Crystal record: CaPd6Bi (Cmmm)

CaPd6Bi was modelled from CaPd6Bi (P4/mmm) by rearranging the Ca and Bi atoms into a pattern of space group Cmmm.

How was it computed?
Our DFT code relaxed the cell in r2SCAN, with our DFT code's soft PAW datasets, plane waves to 500 eV, Gaussian smearing of 0.1 eV. That geometry also served for the hybrid HSE06 (our DFT code). A copy was also relaxed with PBEsol (our DFT code) and the machine-learned potential SevenNet-l3i5.

Computing times, on virtual CPUs of a shared AMD EPYC server
Method | k-points | One run
r2SCAN (our DFT code) | 6×4×6 | 4.8 min on 6 CPUs
r2SCAN (VASP) | 6×4×6 | not given
PBEsol (our DFT code) | 6×4×6 | 5.6 min on 2 CPUs
HSE06 (our DFT code) | 6×4×6 | 6.7 min on 16 CPUs
SevenNet-l3i5 | n/a | under 1 s on 1 CPU
One run is the wall time to compute the 24-atom cell from scratch, at fixed geometry with those k-points, plus any analysis of its bands, orbitals and charges, which differs between methods.

HSE06 tends to make a metal's bands too wide and its moments too large, so a GGA is often nearer to measurement. The density of states is a broadened average over interpolated bands, and can be 20% or more from the value at the Fermi level itself.

What does the calculation predict?
Formation energy (eV/atom): r2SCAN gives −0.414, PBEsol gives −0.396, SevenNet-l3i5 gives −0.400
Volume per atom (Å³): r2SCAN gives 17.06, PBEsol gives 16.61, SevenNet-l3i5 gives 17.66
Bulk modulus (GPa): SevenNet-l3i5 gives 115
Density of states within 0.4 eV of E_F (states/eV per atom): r2SCAN gives 0.44, HSE06 gives 0.27, PBEsol gives 0.53

It has no band gap in r2SCAN. It has none in HSE06 either.

What is known of its stability?
At 0 K, SevenNet-l3i5 finds no imaginary vibration in a supercell of 48 atoms.

Where are the atoms?
data_CaPd6Bi
_symmetry_space_group_name_H-M 'Cmmm'
_symmetry_Int_Tables_number 65
_cell_length_a 5.782
_cell_length_b 17.424
_cell_length_c 8.128
_cell_angle_alpha 90
_cell_angle_beta 90
_cell_angle_gamma 90
loop_
_atom_site_label
_atom_site_fract_x
_atom_site_fract_y
_atom_site_fract_z
Ca1 0 0.3313 0
Bi1 0 0 0
Pd1 0 0.1667 0
Pd2 0 0.5 0
Pd3 0 0.1653 0.5
Pd4 0 0.5 0.5
Pd5 0.25 0.25 0.2579
Pd6 0.2504 0.083 0.2486
Bi2 0 0.338 0.5
Ca2 0 0 0.5